Li2MgSb2O7 (I4/mmm)

This crystal was built from Li2SrNb2O7 (I4/mmm) by replacing Sr by Mg, then replacing Nb by Sb.

Method
We optimised the atoms and lattice with plane-wave PBE in VASP, keeping the symmetry. For comparison we relaxed it with the machine-learned potential SevenNet-l3i5+D3(BJ).

Computing times, on virtual CPUs of a shared server
Method | k-points | One run
PBE (VASP) | 6×6×6 | 2.1 min on 1 CPU
SevenNet-l3i5+D3(BJ) | n/a | 1.4 s on 1 CPU
One run is the wall time to compute the 12-atom cell from scratch, at fixed geometry with those k-points, plus any analysis of its bands, orbitals and charges, which differs between methods.

A machine-learned potential finds that this structure, once disturbed, distorts and gains at least 130 meV per atom.

Structure
The crystal is tetragonal (I4/mmm). Its primitive cell in POSCAR format:
Li2MgSb2O7
1.0
0 0 -3.9252
0 -3.9252 0
-9.2174 1.9626 -1.9626
Li O Mg Sb
2 7 1 2
Direct
0.75 0.75 0.5
0.25 0.25 0.5
0.5883 0.9117 0.8234
0.0883 0.4117 0.8234
0.7126 0.2874 0.5748
0.9117 0.5883 0.1766
0.2874 0.7126 0.4252
0.5 0.5 0
0.4117 0.0883 0.1766
0 0 0
0.3928 0.6072 0.2145
0.6072 0.3928 0.7855

Li has 4 O at 2.08 Å; Sb has 6 O at 1.94 to 1.99 Å.

Properties
Property | PBE | SevenNet-l3i5+D3(BJ)
Band gap (eV) | 0.87 | n/a
Formation energy (eV/atom) | −1.664 | −1.740
Volume per atom (Å³) | 11.83 | 11.47
Bulk modulus (GPa) | n/a | 111
Harmonic-mean electron mass (m_e) | 0.345 | n/a

In PBE the gap is indirect; the valence edge is mainly O p; the conduction edge is mainly Sb s, O p and O s.

Stability
At 0 K, SevenNet-l3i5+D3(BJ) finds it unstable, with imaginary vibration at the zone centre (down to 196i cm⁻¹).